Relaxed structures: Zr2NbN3

The Zr and Nb atoms of Zr2NbN3 were arranged in different patterns on the sites that they share. All patterns used one cell of 12 atoms with 6 of these sites, and the atoms and the lattice relaxed.

Zr2NbN3 (C2/c), relaxed in PBE (VASP):
{"group": "C2/c", "cell": {"a": 5.57, "b": 9.637, "c": 5.526, "beta": 108.99}, "sites": [["N", "4d", 0.25, 0.25, 0.5], ["N", "8f", 0.2478, 0.0856, 0.9955], ["Nb", "4e", 0, 0.426, 0.25], ["Zr", "4e", 0, 0.0824, 0.25], ["Zr", "4e", 0, 0.2542, 0.75]]}

Zr2NbN3 (C2/m), relaxed in PBE (VASP):
{"group": "C2/m", "cell": {"a": 5.564, "b": 9.638, "c": 5.536, "beta": 109.52}, "sites": [["N", "4i", 0.2489, 0.5, 0.249], ["N", "8j", 0.2498, 0.1667, 0.2482], ["Nb", "4g", 0, 0.3337, 0], ["Zr", "2a", 0, 0, 0], ["Zr", "2d", 0, 0.5, 0.5], ["Zr", "4h", 0, 0.1687, 0.5]]}
